Relaxed structures: FeNiO2

Biaxial strain was applied to FeNiO2 in the (100) plane. Positive strain is tensile. Indices refer to the conventional cell of the ordered crystal (C2/m). On the cubic axes of the simpler crystal in which Fe and Ni aren't told apart, (100) is of the type {111}. The atoms and the rest of the lattice relaxed, so that the only stress is the imposed one.

FeNiO2 (C2/m), -1% biaxial strain in the (100) plane, spin-polarized, relaxed in PBE (GPAW):
{"group": "C2/m", "cell": {"a": 5.415, "b": 2.876, "c": 5.105, "beta": 106.69}, "sites": [["Fe", "2a", 0, 0, 0], ["Ni", "2d", 0, 0.5, 0.5], ["O", "4i", 0.2425, 0, 0.7482]]}

FeNiO2 (C2/m), +1% biaxial strain in the (100) plane, spin-polarized, relaxed in PBE (GPAW):
{"group": "C2/m", "cell": {"a": 5.303, "b": 2.934, "c": 5.208, "beta": 107.43}, "sites": [["Fe", "2a", 0, 0, 0], ["Ni", "2d", 0, 0.5, 0.5], ["O", "4i", 0.2426, 0, 0.7483]]}

FeNiO2 (C2/m), +2% biaxial strain in the (100) plane, spin-polarized, relaxed in PBE (GPAW) (doubtful):
{"group": "C2/m", "cell": {"a": 5.248, "b": 2.963, "c": 5.259, "beta": 107.84}, "sites": [["Fe", "2a", 0, 0, 0], ["Ni", "2d", 0, 0.5, 0.5], ["O", "4i", 0.2426, 0, 0.7484]]}

FeNiO2 (C2/m), +2% biaxial strain in the (100) plane, other dimensions held, spin-polarized, relaxed in PBE (GPAW):
{"group": "C2/m", "cell": {"a": 5.367, "b": 2.963, "c": 5.26, "beta": 107.33}, "sites": [["Fe", "2a", 0, 0, 0], ["Ni", "2d", 0, 0.5, 0.5], ["O", "4i", 0.2396, 0, 0.7494]]}
